Computed properties of Ti3TaO8 (Immm)

This crystal was built from Ti3VO8 (Immm; itself made from TiO2 by substitution) by replacing V by Ta.

Method
We optimised the atoms and lattice with plane-wave PBEsol in GPAW, keeping the symmetry. For comparison we relaxed it with the machine-learned potential SevenNet-l3i5.

Computing times, on virtual CPUs of a shared server
Method | k-points | One run
PBEsol (GPAW) | 7×7×7 | 4.5 min on 8 CPUs
r2SCAN (VASP) | 7×7×7 | not given
SevenNet-l3i5 | n/a | under 1 s on 1 CPU
One run is the wall time to compute the 12-atom cell from scratch, at fixed geometry with those k-points, plus any analysis of its bands, orbitals and charges, which differs between methods.

The density of states is a broadened average over interpolated bands, and can be 20% or more from the value at the Fermi level itself. The orbitals' densities at the program's own Fermi level add up to more than the PBEsol density of states. Two such values in three are over 10% too low, and some by half. PBEsol often misses the gap of magnetic compounds like this one. The spins were started parallel, and another order may lie lower.

Structure
data_Ti3TaO8
_symmetry_space_group_name_H-M 'Immm'
_symmetry_Int_Tables_number 71
_cell_length_a 5.951
_cell_length_b 6.563
_cell_length_c 6.618
_cell_angle_alpha 90
_cell_angle_beta 90
_cell_angle_gamma 90
loop_
_atom_site_label
_atom_site_fract_x
_atom_site_fract_y
_atom_site_fract_z
O1 0.2488 0 0.302
O2 0.5 0.1961 0
O3 0 0.1961 0
Ti1 0 0 0.5
Ti2 0.2543 0 0
Ta1 0 0.5 0

Properties
Formation energy (eV/atom): PBEsol gives −3.020
Spin moment per atom (μB): PBEsol gives 0.04
Volume per atom (Å³): PBEsol gives 10.77, SevenNet-l3i5 gives 11.10
Bulk modulus (GPa): SevenNet-l3i5 gives 211
Density of states within 0.4 eV of E_F (states/eV per atom): PBEsol gives 0.36

It has no band gap in PBEsol, and the states at the Fermi level are mainly Ti d.

Stability
At 0 K, SevenNet-l3i5 finds no imaginary vibration at the zone centre.